Relaxed structures: Na3LaCl6

Films of Na3LaCl6 with (11-20) faces were cut to different thicknesses. Each has the bulk's composition, and bare surfaces. Indices refer to the conventional cell of the ordered crystal (R-3). The in-plane lattice was held at the bulk's, and all atoms relaxed.

Na3LaCl6 (R-3), relaxed in HSE06:
{"group": "R-3", "cell": {"a": 7.085, "c": 19.97}, "sites": [["Cl", "18f", 0.0165, 0.7051, 0.5896], ["La", "3b", 0, 0, 0.5], ["Na", "3a", 0, 0, 0], ["Na", "6c", 0, 0, 0.3081]]}

Na3LaCl6 (R-3), relaxed in r2SCAN+D3(BJ):
{"group": "R-3", "cell": {"a": 6.919, "c": 19.936}, "sites": [["Cl", "18f", 0.0145, 0.3642, 0.2559], ["La", "3b", 0, 0, 0.5], ["Na", "3a", 0, 0, 0], ["Na", "6c", 0, 0, 0.3117]]}

The (11-20) surface of Na3LaCl6 (R-3), 3.5 Å film, relaxed in HSE06:
10
Lattice="10.547 -0.0287 0 -1.0165 7.7497 0 0 0 15.7649" pbc="T T F"
Cl 9.355 2.272 5.734
Cl -0.019 6.337 6.591
Na 8.157 7.576 6.886
Cl 7.255 4.863 7.802
La -0.508 3.875 7.882
Na 4.765 3.861 7.882
Cl 2.276 2.858 7.963
Na 1.373 0.145 8.879
Cl 9.549 1.384 9.174
Cl 0.175 5.449 10.031

The (11-20) surface of Na3LaCl6 (R-3), 3.5 Å film, relaxed in PBEsol:
10
Lattice="10.4388 0 0 -0.9852 7.6587 0 0 0 15.7649" pbc="T T F"
Cl 9.257 2.271 5.754
Cl 0.011 6.26 6.59
Na 8.079 7.499 6.911
Cl 7.198 4.844 7.799
La -0.493 3.829 7.882
Na 4.727 3.829 7.882
Cl 2.256 2.814 7.966
Na 1.374 0.159 8.854
Cl 9.443 1.398 9.175
Cl 0.197 5.387 10.011

The (11-20) surface of Na3LaCl6 (R-3), 3.5 Å film, relaxed in r2SCAN:
10
Lattice="10.4806 -0.071 0 -1.0413 7.7182 0 0 0 15.7649" pbc="T T F"
Cl 9.274 2.219 5.726
Cl -0.021 6.331 6.595
Na 8.069 7.491 6.887
Cl 7.193 4.837 7.801
Na 4.72 3.824 7.882
La -0.521 3.859 7.882
Cl 2.246 2.81 7.964
Na 1.37 0.156 8.878
Cl 9.46 1.316 9.17
Cl 0.165 5.428 10.039

The (11-20) surface of Na3LaCl6 (R-3), 7.0 Å film, relaxed in HSE06:
20
Lattice="10.547 -0.0287 0 -1.0165 7.7497 0 0 0 19.2771" pbc="T T F"
Cl 9.49 1.669 7.06
Cl 1.755 3.949 7.222
Na 1.705 1.239 7.662
Cl 4.836 7.004 7.878
Na 4.329 4.392 8.119
Na 7.512 7.092 8.076
Cl 7.21 4.261 8.419
Cl -0.331 6.592 8.389
La 9.954 3.818 8.733
Cl 4.02 1.867 9.003
Cl 0.745 1.994 10.274
La 5.358 0.014 10.544
Cl 4.08 5.018 10.888
Cl 7.086 7.32 10.858
Na 6.783 4.489 11.201
Na -0.58 7.218 11.158
Cl 9.46 4.578 11.399
Na 3.06 2.621 11.615
Cl 1.994 7.661 12.055
Cl 5.822 2.163 12.217

The (11-20) surface of Na3LaCl6 (R-3), 7.0 Å film, relaxed in PBEsol:
20
Lattice="10.4388 0 0 -0.9852 7.6587 0 0 0 19.2771" pbc="T T F"
Cl 9.411 1.667 7.042
Cl 1.748 3.909 7.222
Na 1.72 1.214 7.654
Cl 4.792 6.978 7.901
Na 4.29 4.382 8.13
Na 7.456 7.038 8.096
Cl 7.134 4.232 8.419
Cl -0.303 6.508 8.398
La 9.859 3.785 8.719
Cl 3.981 1.891 9.044
Cl 0.746 1.938 10.233
La 5.307 0.045 10.558
Cl 4.045 4.98 10.879
Cl 7.047 7.256 10.858
Na -0.549 7.106 11.147
Na 6.724 4.45 11.181
Cl 9.388 4.51 11.376
Na 3.007 2.615 11.623
Cl 1.994 7.579 12.055
Cl 5.755 2.162 12.235

The (11-20) surface of Na3LaCl6 (R-3), 7.0 Å film, relaxed in r2SCAN:
20
Lattice="10.4806 -0.071 0 -1.0413 7.7182 0 0 0 19.2771" pbc="T T F"
Cl 9.413 1.61 7.065
Cl 1.733 3.945 7.227
Na 1.681 1.239 7.652
Cl 4.784 6.968 7.846
Na 4.294 4.36 8.107
Na 7.45 7.003 8.076
Cl 7.118 4.202 8.444
Cl -0.341 6.576 8.427
La 9.873 3.753 8.758
Cl 3.975 1.854 8.997
Cl 0.744 1.969 10.28
La 5.327 0 10.519
Cl 7.041 7.269 10.833
Cl 4.019 4.965 10.85
Na 6.709 4.467 11.201
Na -0.616 7.182 11.17
Cl 9.375 4.503 11.431
Na 3.039 2.585 11.625
Cl 1.946 7.596 12.05
Cl 5.787 2.142 12.212

The (11-20) surface of Na3LaCl6 (R-3), 10.5 Å film, relaxed in HSE06:
30
Lattice="10.547 -0.0287 0 -1.0165 7.7497 0 0 0 22.7892" pbc="T T F"
Cl 8.949 1.461 6.56
Cl 4.357 6.477 6.76
Cl 1.958 2.781 6.862
Na 3.125 0.081 7.245
Na 6.815 6.976 7.594
Na 4.244 4.06 7.819
Cl 0.031 6.139 7.911
La 10.072 3.418 7.996
Cl 7.405 4.296 8.51
Cl 4.22 1.523 9.34
Cl 3.831 5.186 10.33
Cl 0.332 2.503 10.427
Cl 6.869 7.559 10.352
Na 6.677 4.77 11.168
Na 0 0 11.395
La 5.273 -0.014 11.395
Na 2.854 2.952 11.621
Cl 2.662 0.162 12.438
Cl 9.198 5.218 12.362
Cl 5.7 2.535 12.46
Cl 5.31 6.198 13.449
Cl 2.126 3.425 14.28
La -0.541 4.303 14.793
Cl 9.499 1.582 14.878
Na 5.286 3.661 14.97
Na 2.715 0.745 15.195
Na 6.405 7.64 15.545
Cl 7.573 4.94 15.928
Cl 5.173 1.244 16.029
Cl 0.582 6.26 16.229

The (11-20) surface of Na3LaCl6 (R-3), 14.0 Å film, relaxed in HSE06:
40
Lattice="10.547 -0.0287 0 -1.0165 7.7497 0 0 0 26.3014" pbc="T T F"
Cl 9.005 1.587 6.69
Cl 4.24 6.609 6.779
Cl 1.976 2.987 7.036
Na 3.098 0.239 7.516
Na 6.639 7.214 7.675
Na 4.327 4.219 7.902
La 10.064 3.606 8.111
Cl 7.373 4.476 8.473
Cl 0.058 6.345 8.494
Cl 4.451 1.679 9.424
Cl 0.306 2.573 10.448
Cl 3.917 5.352 10.436
Cl 6.854 7.621 10.408
Na 6.614 4.791 11.183
Na -0.944 7.601 11.173
Na 2.879 3.009 11.446
La 5.361 0.136 11.602
Cl 2.659 0.212 12.296
Cl 8.948 5.2 12.576
Cl 5.604 2.69 12.653
Cl 9.708 1.142 13.649
Cl 5.348 6.381 13.725
Cl 2.106 3.649 14.005
La 9.951 3.696 14.7
Na 1.886 0.851 14.856
Na 4.692 4.01 15.129
Na 7.682 6.79 15.119
Cl 4.459 1.287 15.854
Cl 7.441 3.961 15.894
Cl -0.168 6.259 15.866
Cl 0.314 2.182 16.878
Cl 3.691 5.265 17.807
Cl 6.922 7.105 17.829
La 5.249 0.226 18.191
Na -0.578 7.391 18.399
Na 7.657 4.368 18.627
Na 1.667 3.622 18.786
Cl 2.79 0.873 19.265
Cl -0.491 5.001 19.522
Cl 6.307 2.245 19.611

The (11-20) surface of Na3LaCl6 (R-3), 14.0 Å film, relaxed in PBEsol:
40
Lattice="10.4388 0 0 -0.9852 7.6587 0 0 0 26.3014" pbc="T T F"
Cl 8.947 1.569 6.768
Cl 4.235 6.516 6.839
Cl 1.97 2.929 7.15
Na 3.068 0.204 7.599
Na 6.624 7.107 7.744
Na 4.341 4.14 7.96
La 9.964 3.58 8.19
Cl 7.287 4.405 8.547
Cl 0.012 6.284 8.539
Cl 4.44 1.676 9.456
Cl 3.871 5.315 10.447
Cl 6.819 7.548 10.447
Cl 0.287 2.571 10.537
Na 6.539 4.759 11.236
Na -0.904 7.506 11.164
Na 2.862 2.985 11.469
La 5.312 0.149 11.624
Cl 2.625 0.212 12.281
Cl 8.86 5.203 12.6
Cl 5.53 2.679 12.684
Cl 9.635 1.15 13.617
Cl 5.32 6.285 13.701
Cl 2.102 3.617 14.02
La 9.854 3.68 14.678
Na 1.865 0.845 14.832
Na 4.645 3.982 15.138
Na 7.641 6.729 15.066
Cl 4.44 1.258 15.764
Cl 7.361 3.94 15.854
Cl -0.13 6.173 15.854
Cl 0.287 2.153 16.845
Cl 3.729 5.204 17.762
Cl 6.894 7.083 17.755
La 5.202 0.249 18.112
Na -0.6 7.348 18.341
Na 7.556 4.381 18.558
Na 1.658 3.625 18.702
Cl 2.757 0.901 19.152
Cl 6.219 2.26 19.534
Cl -0.493 4.972 19.463

The (11-20) surface of Na3LaCl6 (R-3), 14.0 Å film, relaxed in r2SCAN:
40
Lattice="10.4806 -0.071 0 -1.0413 7.7182 0 0 0 26.3014" pbc="T T F"
Cl 8.946 1.53 6.772
Cl 4.16 6.557 6.84
Cl 1.951 2.979 7.111
Na 3.062 0.245 7.571
Na 6.562 7.13 7.733
Na 4.317 4.165 7.957
La 9.976 3.571 8.19
Cl 7.262 4.426 8.518
Cl 0.009 6.367 8.611
Cl 4.435 1.674 9.45
Cl 6.8 7.584 10.429
Cl 0.303 2.582 10.529
Cl 3.846 5.319 10.45
Na 6.521 4.785 11.21
Na -0.958 7.573 11.164
Na 2.876 2.973 11.463
La 5.333 0.127 11.64
Cl 2.623 0.192 12.309
Cl 8.858 5.16 12.559
Cl 5.571 2.69 12.683
Cl 9.629 1.062 13.618
Cl 5.301 6.31 13.742
Cl 2.096 3.632 13.992
La 9.867 3.626 14.662
Na 1.843 0.851 14.838
Na 4.636 3.969 15.137
Na 7.638 6.686 15.091
Cl 4.417 1.241 15.773
Cl 7.359 3.887 15.873
Cl -0.167 6.222 15.851
Cl 0.285 2.15 16.852
Cl 3.669 5.175 17.69
Cl 6.897 7.045 17.783
La 5.224 0.182 18.111
Na -0.639 7.377 18.344
Na 7.597 4.34 18.569
Na 1.658 3.579 18.731
Cl 2.768 0.845 19.191
Cl 6.254 2.223 19.529
Cl -0.481 4.985 19.462

The (11-20) surface of Na3LaCl6 (R-3), 14.0 Å film, relaxed in r2SCAN+D3(BJ):
40
Lattice="10.3922 -0.1258 0 -1.0731 7.6755 0 0 0 26.3014" pbc="T T F"
Cl 8.835 1.508 6.814
Cl 4.069 6.502 6.875
Cl 1.914 2.954 7.191
Na 3.035 0.254 7.62
Na 6.46 7.064 7.775
Na 4.27 4.124 8.007
La 9.86 3.522 8.266
Cl 7.147 4.375 8.564
Cl -0.047 6.377 8.669
Cl 4.415 1.657 9.491
Cl 6.707 7.539 10.446
Cl 3.754 5.288 10.474
Cl 0.276 2.604 10.607
Na 6.416 4.76 11.223
Na -0.991 7.546 11.162
Na 2.855 2.938 11.48
La 5.293 0.115 11.69
Cl 2.583 0.168 12.317
Cl 8.753 5.094 12.538
Cl 5.54 2.679 12.704
Cl 9.511 0.97 13.598
Cl 5.226 6.231 13.764
Cl 2.077 3.606 13.985
La 9.759 3.534 14.611
Na 1.805 0.837 14.822
Na 4.577 3.904 15.14
Na 7.562 6.565 15.078
Cl 4.383 1.171 15.695
Cl -0.167 6.163 15.828
Cl 7.272 3.785 15.855
Cl 0.245 2.118 16.811
Cl 3.634 5.074 17.633
Cl 6.831 6.95 17.738
La 5.191 0.127 18.036
Na -0.684 7.326 18.295
Na 7.519 4.26 18.527
Na 1.624 3.521 18.682
Cl 2.746 0.821 19.111
Cl -0.483 4.949 19.426
Cl 6.216 2.141 19.487
